Relaxed structures: Cd6S5Se

One point defect at a time was put into Cd6S5Se: Se-on-S antisite (site 2 of 3); Cd vacancy (next to 4 S). The perfect cell has 24 atoms. Its lattice was held, and the atoms relaxed.

Cd6S5Se (C222), relaxed in LDA (CP2K):
{"group": "C222", "cell": {"a": 5.841, "b": 17.515, "c": 5.841}, "sites": [["Cd", "4k", 0.25, 0.25, 0.2469], ["Cd", "8l", 0.2446, 0.0859, 0.7429], ["S", "2d", 0, 0, 0.5], ["S", "4g", 0, 0.1673, 0], ["S", "4h", 0, 0.3314, 0.5], ["Se", "2b", 0, 0.5, 0]]}

A neutral Se-on-S antisite (site 2 of 3) in Cd6S5Se (C222), 24-atom cell, relaxed in r2SCAN (our DFT code):
24
Lattice="5.9217 0 5.9209 -5.9217 0 5.9209 2.9608 -8.876 0" pbc="T T T"
Cd 1.504 -7.321 1.532
Cd 1.4 -1.468 1.486
S 2.94 -8.851 2.965
S -0.019 -5.874 2.957
Se 2.96 -2.994 2.958
Cd -1.515 -7.349 4.377
Cd 4.407 -7.347 4.397
Cd -1.446 -1.529 4.394
Cd 4.514 -1.478 4.443
Cd 1.445 -4.489 4.506
Se 0.004 -8.86 5.903
Se 5.917 -8.858 5.939
S -2.965 -5.92 5.901
S 2.965 -5.922 5.941
S -0.002 -2.969 5.92
S 5.924 -2.98 5.922
Cd -1.438 -4.497 7.342
Cd 4.433 -4.429 7.379
Cd 1.453 -1.539 7.44
Cd 1.525 -7.374 7.456
S 0.019 -5.904 8.885
S 2.961 -2.993 8.883
S 0.02 -0.008 8.877
Cd 1.482 -4.436 10.377

A neutral Se-on-S antisite (site 2 of 3) in Cd6S5Se (C222), 24-atom cell, relaxed in PBEsol (our DFT code):
24
Lattice="5.8677 0 5.8674 -5.8677 0 5.8674 2.9339 -8.796 0" pbc="T T T"
Cd 1.491 -7.255 1.519
Cd 1.384 -1.454 1.472
S 2.912 -8.772 2.939
S -0.018 -5.819 2.93
Se 2.933 -2.967 2.931
Cd -1.501 -7.281 4.337
Cd 4.366 -7.28 4.355
Cd -1.433 -1.517 4.354
Cd 4.476 -1.465 4.402
Cd 1.432 -4.449 4.467
S -2.938 -5.867 5.848
Se 0.005 -8.78 5.851
Se 5.863 -8.778 5.885
S 2.938 -5.87 5.887
S 5.87 -2.954 5.868
S -0.002 -2.941 5.867
Cd -1.425 -4.457 7.274
Cd 4.393 -4.389 7.312
Cd 1.512 -7.306 7.391
Cd 1.439 -1.526 7.374
S 0.018 -5.849 8.805
S 2.934 -2.967 8.803
S 0.022 -0.008 8.796
Cd 1.469 -4.397 10.284

A neutral Se-on-S antisite (site 2 of 3) in Cd6S5Se (C222), 24-atom cell, relaxed in r2SCAN+D3(BJ)-ATM (our DFT code):
24
Lattice="5.8984 0 5.8975 -5.8984 0 5.8975 2.9492 -8.8406 0" pbc="T T T"
Cd 1.498 -7.291 1.527
Cd 1.394 -1.461 1.48
S -0.019 -5.849 2.945
Se 2.948 -2.983 2.946
S 2.928 -8.815 2.954
Cd -1.508 -7.319 4.359
Cd 4.39 -7.317 4.379
Cd -1.44 -1.523 4.376
Cd 4.496 -1.473 4.425
Cd 1.44 -4.472 4.49
Se 0.004 -8.824 5.88
Se 5.894 -8.822 5.916
S -2.953 -5.897 5.878
S 2.953 -5.9 5.918
S -0.003 -2.956 5.897
S 5.901 -2.968 5.898
Cd -1.433 -4.48 7.313
Cd 4.415 -4.411 7.349
Cd 1.519 -7.345 7.428
Cd 1.447 -1.534 7.411
S 2.95 -2.982 8.848
S 0.021 -0.009 8.841
S 0.019 -5.879 8.85
Cd 1.477 -4.418 10.337

A neutral Se-on-S antisite (site 2 of 3) in Cd6S5Se (C222), 24-atom cell, relaxed in LDA (CP2K):
24
Lattice="5.8415 0 5.8414 -5.8415 0 5.8414 2.9207 -8.7576 0" pbc="T T T"
Cd 1.481 -7.229 1.51
Cd 1.386 -1.448 1.466
S 2.9 -8.736 2.925
S -0.017 -5.795 2.918
Se 2.92 -2.953 2.918
Cd -1.491 -7.254 4.321
Cd 4.35 -7.253 4.339
Cd -1.43 -1.506 4.338
Cd 1.429 -4.425 4.444
Cd 4.448 -1.458 4.383
Se 0.004 -8.742 5.825
S -2.925 -5.843 5.823
S -0.002 -2.926 5.841
S 5.844 -2.937 5.842
Se 5.837 -8.74 5.858
S 2.925 -5.846 5.86
Cd -1.422 -4.433 7.245
Cd 4.373 -4.37 7.279
Cd 1.436 -1.515 7.338
Cd 1.501 -7.277 7.355
S 0.017 -5.824 8.766
S 2.921 -2.952 8.764
S 0.02 -0.009 8.758
Cd 1.462 -4.377 10.238

A neutral Cd vacancy (next to 4 S) in Cd6S5Se (C222), 24-atom cell, spin-polarized, relaxed in r2SCAN (our DFT code):
23
Lattice="5.9217 0 5.9209 -5.9217 0 5.9209 2.9608 -8.876 0" pbc="T T T"
Cd 1.551 -7.318 1.499
Cd 1.474 -1.556 1.555
S 2.961 -8.871 2.961
S -0.01 -5.911 2.956
S 2.939 -3.027 2.975
Cd -1.548 -7.328 4.433
Cd 4.429 -7.306 4.352
Cd 4.454 -1.57 4.352
Cd -1.413 -1.548 4.433
Cd 1.472 -4.449 4.458
S -2.971 -5.873 5.914
S 2.964 -5.922 5.924
S 0.01 -3.003 5.914
S 5.919 -2.954 5.924
Se -2.961 0 5.927
Se 2.961 0 5.907
Cd 4.441 -4.438 7.383
Cd 1.41 -1.558 7.42
Cd 1.487 -7.32 7.476
S 0.021 -5.849 8.895
S 2.971 -2.965 8.877
S 0 -0.005 8.882
Cd 1.489 -4.427 10.379

A neutral Cd vacancy (next to 4 S) in Cd6S5Se (C222), 24-atom cell, spin-polarized, relaxed in PBEsol (our DFT code) (doubtful):
23
Lattice="5.8677 0 5.8674 -5.8677 0 5.8674 2.9339 -8.796 0" pbc="T T T"
Cd 1.555 -7.233 1.472
Cd 1.471 -1.555 1.55
S 0.003 -5.845 2.936
S 2.954 -3.022 2.905
S 0 -0.002 2.937
Cd 4.401 -7.231 4.306
Cd 4.401 -1.565 4.306
Cd -1.548 -7.235 4.4
Cd 1.458 -4.34 4.419
Cd -1.386 -1.561 4.4
S 2.927 -5.859 5.86
S -2.888 -5.782 5.909
S -0.046 -3.014 5.909
S 5.874 -2.937 5.86
Se -2.934 0 5.864
Se 2.934 0 5.863
Cd 4.401 -4.398 7.315
Cd 1.379 -1.563 7.339
Cd 1.463 -7.241 7.418
S 2.934 -8.794 8.804
S -0.02 -5.774 8.773
S 2.931 -2.951 8.803
Cd 1.476 -4.456 10.286

A neutral Cd vacancy (next to 4 S) in Cd6S5Se (C222), 24-atom cell, spin-polarized, relaxed in r2SCAN+D3(BJ)-ATM (our DFT code):
23
Lattice="5.8984 0 5.8975 -5.8984 0 5.8975 2.9492 -8.8406 0" pbc="T T T"
Cd 1.557 -7.288 1.488
Cd 1.48 -1.564 1.552
S -0.006 -5.888 2.944
S 2.954 -3.045 2.939
S 0.005 -0.007 2.952
Cd 4.416 -7.269 4.325
Cd 4.432 -1.572 4.325
Cd -1.547 -7.284 4.425
Cd 1.464 -4.415 4.442
Cd -1.403 -1.556 4.425
S 2.951 -5.898 5.898
S -2.932 -5.819 5.919
S -0.017 -3.021 5.919
S 5.896 -2.943 5.898
Se -2.949 0 5.903
Se 2.949 0 5.879
Cd 1.469 -7.277 7.45
Cd 4.424 -4.42 7.355
Cd 1.392 -1.553 7.386
S 2.944 -8.834 8.849
S -0.004 -5.795 8.837
S 2.955 -2.952 8.841
Cd 1.485 -4.425 10.339

A neutral Cd vacancy (next to 4 S) in Cd6S5Se (C222), 24-atom cell, spin-polarized, relaxed in LDA (CP2K) (doubtful):
23
Lattice="5.8415 0 5.8414 -5.8415 0 5.8414 2.9207 -8.7576 0" pbc="T T T"
Cd 1.555 -7.213 1.46
Cd 1.483 -1.561 1.543
S 0.007 -5.823 2.923
S 2.976 -3.051 2.859
S 0.01 -0.015 2.928
Cd 4.391 -7.192 4.28
Cd 4.372 -1.565 4.28
Cd -1.541 -7.196 4.395
Cd 1.45 -4.309 4.399
Cd -1.379 -1.561 4.395
S 2.913 -5.832 5.831
S 5.85 -2.925 5.831
Se -2.921 0 5.839
Se 2.921 0 5.828
S -2.85 -5.726 5.916
S -0.071 -3.032 5.916
Cd 4.381 -4.379 7.284
Cd 1.366 -1.545 7.302
Cd 1.438 -7.196 7.384
S -0.055 -5.706 8.701
S 2.911 -8.742 8.769
S 2.914 -2.935 8.765
Cd 1.471 -4.449 10.24
